Computed properties of Al8Se5S3 (Pm)

This crystal was modelled from In8Se5S3 (Pm; itself made from InSe by substitution) by replacing In by Al.

How was it computed?
PBE+D3(BJ): plane-wave DFT (our DFT code), gave the structure
HSE06@PBE: hybrid DFT (GPAW), at the PBE+D3(BJ) geometry

Computing times, on virtual CPUs of a shared Intel Xeon (Granite Rapids) server
Method | k-points | One run
PBE+D3(BJ) (our DFT code) | 4×7×2 | 3 min on 1 CPU
r2SCAN+rVV10 (our DFT code) | 4×7×2 | 2.6 min on 2 CPUs
HSE06@PBE (GPAW) | 2×4×1 | not given
One run is the wall time to compute the 16-atom cell from scratch, at fixed geometry with those k-points, plus any analysis of its bands, orbitals and charges, which differs between methods.

The formation energy's elemental references include the S8 molecule.

What does the calculation predict?
Property | Method and value
Band gap (eV) | PBE+D3(BJ) gives 1.19, HSE06@PBE gives 1.88
Formation energy (eV/atom) | PBE+D3(BJ) gives −0.752
Volume per atom (Å³) | PBE+D3(BJ) gives 23.47

In PBE+D3(BJ) the gap is nearly direct; the valence edge is mainly Se p and S p.

What is known of its stability?
At 0 K, the machine-learned potential PET-OMat-S+D3(BJ) finds no imaginary vibration in a supercell of 64 atoms.

Where are the atoms?
The crystal is monoclinic, Pm (No. 6), with a = 6.335 Å, b = 3.661 Å, c = 16.191 Å, β = 90.3°. Its sites are S 1b (0.664, 1/2, 0.3918), 1a (0.160, 0, 0.1065), 1b (0.339, 1/2, 0.8955); Se 1a (0.835, 0, 0.5990), 1b (0.661, 1/2, 0.0962), 1a (0.840, 0, 0.9047), 1b (0.335, 1/2, 0.5979), 1a (0.165, 0, 0.4026); Al 1a (0.826, 0, 0.3289), 1b (0.666, 1/2, 0.8313), 1b (0.668, 1/2, 0.6729), 1a (0.833, 0, 0.1704), 1b (0.335, 1/2, 0.3281), 1a (0.178, 0, 0.8316), 1a (0.171, 0, 0.6730), 1b (0.324, 1/2, 0.1696).